Relaxed structures: TaNbS2Se2

The amount of Br in TaNbS2Se2 was varied, by putting it in place of one Se atom (site 1 of 4) in cells of 36 and 12 atoms. In each cell the atoms and the lattice relaxed.

TaNbS2Se2 (P3m1), relaxed in PBE+D3(BJ) (GPAW):
{"group": "P3m1", "cell": {"a": 3.36, "c": 23.92}, "sites": [["Nb", "1a", 0, 0, 0.7516], ["Nb", "1b", "1/3", "2/3", 0.501], ["S", "1c", "2/3", "1/3", 0.1843], ["S", "1c", "2/3", "1/3", 0.3134], ["S", "1c", "2/3", "1/3", 0.6869], ["S", "1c", "2/3", "1/3", 0.8155], ["Se", "1a", 0, 0, 0.4298], ["Se", "1a", 0, 0, 0.5722], ["Se", "1b", "1/3", "2/3", 0.0701], ["Se", "1b", "1/3", "2/3", 0.9276], ["Ta", "1a", 0, 0, 0.2486], ["Ta", "1a", 0, 0, 0.9988]]}

Br substituting for Se (site 1 of 4) in TaNbS2Se2 (P3m1), 8.33% Br, relaxed in PBE+D3(BJ) (GPAW):
{"group": "P31m", "cell": {"a": 5.817, "c": 24.082}, "sites": [["Br", "1a", 0, 0, 0.9279], ["Nb", "1a", 0, 0, 0.5005], ["Nb", "2b", "1/3", "2/3", 0.5005], ["Nb", "3c", 0, 0.6672, 0.75], ["S", "3c", 0, 0.3329, 0.1849], ["S", "3c", 0, 0.3331, 0.3133], ["S", "3c", 0, 0.3337, 0.6858], ["S", "3c", 0, 0.3343, 0.8137], ["Se", "1a", 0, 0, 0.0703], ["Se", "2b", "1/3", "2/3", 0.0719], ["Se", "2b", "1/3", "2/3", 0.9299], ["Se", "3c", 0, 0.6667, 0.4297], ["Se", "3c", 0, 0.6667, 0.5712], ["Ta", "3c", 0, 0.6618, 0.0014], ["Ta", "3c", 0, 0.6664, 0.249]]}

Br substituting for Se (site 1 of 4) in TaNbS2Se2 (P3m1), 25% Br, relaxed in PBE+D3(BJ) (GPAW):
12
Lattice="3.3484 0 0 -1.6742 2.8998 0 0 0 24.3483" pbc="T T T"
Ta 1.674 0.967 0.093
Se 0 0 1.773
S 0 1.933 4.544
Ta 1.674 0.967 6.093
S 0 1.933 7.644
Se 1.674 0.967 10.457
Nb 0 0 12.17
Se 1.674 0.967 13.878
S 0 1.933 16.666
Nb 1.674 0.967 18.209
S 0 1.933 19.757
Br 0 0 22.631
